Relaxed structures: GeSb2Se2Te2

In GeSb2Se2Te2, a fraction x of the Ge atoms was replaced by Sn. Every composition used one cell of 14 atoms with 2 of these sites, and the atoms and the lattice relaxed.

GeSb2Se2Te2 (Cm), relaxed in rVV10:
{"group": "Cm", "cell": {"a": 7.324, "b": 4.228, "c": 13.743, "beta": 100.25}, "sites": [["Ge", "2a", 0.4299, 0, 0.289], ["Sb", "2a", 0.0061, 0, 0.0161], ["Sb", "2a", 0.0684, 0.5, 0.7068], ["Se", "2a", 0.2102, 0.5, 0.13], ["Se", "2a", 0.3647, 0.5, 0.5957], ["Te", "2a", 0.1327, 0, 0.3977], ["Te", "2a", 0.288, 0, 0.8647]]}

SnSb2Se2Te2 (Cm), relaxed in rVV10:
{"group": "Cm", "cell": {"a": 7.455, "b": 4.308, "c": 13.867, "beta": 100.45}, "sites": [["Sb", "2a", 0.0043, 0, 0.0094], ["Sb", "2a", 0.068, 0.5, 0.7083], ["Se", "2a", 0.2082, 0.5, 0.1215], ["Se", "2a", 0.3661, 0.5, 0.6018], ["Sn", "2a", 0.4289, 0, 0.2867], ["Te", "2a", 0.1367, 0, 0.409], ["Te", "2a", 0.2878, 0, 0.8633]]}
